Relaxed structures: CuAlH4

Films of CuAlH4 with (100) faces were cut to different thicknesses. Each has the bulk's composition, and bare surfaces. Indices refer to the conventional cell of the ordered crystal (Cmmm). On the tetragonal axes of the simpler crystal in which Al and Cu aren't told apart, (100) is of the type {110}. The in-plane lattice was held at the bulk's, and all atoms relaxed.

CuAlH4 (Cmmm), relaxed in PBE (GPAW):
{"group": "Cmmm", "cell": {"a": 5.979, "b": 6.278, "c": 2.667}, "sites": [["Al", "2c", 0, 0.5, 0.5], ["Cu", "2a", 0, 0, 0], ["H", "4h", 0.2014, 0, 0.5], ["H", "4i", 0, 0.3092, 0]]}

The (100) surface of CuAlH4 (Cmmm), 5.9 Å film, relaxed in PBE (GPAW):
12
Lattice="2.6668 0 0 0 6.2766 0 0 0 18.3245" pbc="T T F"
H 1.333 3.138 6.294
Cu 0 3.138 7.276
H 0 1.154 7.632
H 0 5.123 7.632
Al 1.333 0 7.998
H 1.333 3.138 8.61
H 1.333 0 9.714
Al 1.333 3.138 10.327
H 0 1.985 10.693
H 0 4.292 10.693
Cu 0 0 11.048
H 1.333 0 12.031

The (100) surface of CuAlH4 (Cmmm), 8.8 Å film, relaxed in PBE (GPAW):
18
Lattice="2.6668 0 0 0 6.2766 0 0 0 21.2718" pbc="T T F"
H 1.333 3.138 6.48
H 0 1.167 7.457
Cu 0 3.138 7.496
H 0 5.109 7.457
Al 1.333 0 7.752
H 1.333 3.138 8.835
H 1.333 0 9.475
Cu 0 0 10.636
H 0 1.925 10.636
Al 1.333 3.138 10.636
H 0 4.351 10.636
H 1.333 0 11.797
H 1.333 3.138 12.437
Al 1.333 0 13.52
H 0 1.167 13.815
Cu 0 3.138 13.776
H 0 5.109 13.815
H 1.333 3.138 14.791

The (100) surface of CuAlH4 (Cmmm), 11.8 Å film, relaxed in PBE (GPAW):
24
Lattice="2.6668 0 0 0 6.2766 0 0 0 24.219" pbc="T T F"
H 1.333 3.138 6.351
Cu 0 3.138 7.353
H 0 1.166 7.482
H 0 5.111 7.482
Al 1.333 0 7.803
H 1.333 3.138 8.738
H 1.333 0 9.516
Al 1.333 3.138 10.499
H 0 1.94 10.574
H 0 4.337 10.574
Cu 0 0 10.727
H 1.333 0 11.887
H 1.333 3.138 12.332
Cu 0 3.138 13.492
H 0 1.199 13.645
H 0 5.078 13.645
Al 1.333 0 13.72
H 1.333 3.138 14.703
H 1.333 0 15.481
Al 1.333 3.138 16.416
H 0 1.972 16.737
H 0 4.304 16.737
Cu 0 0 16.866
H 1.333 0 17.868
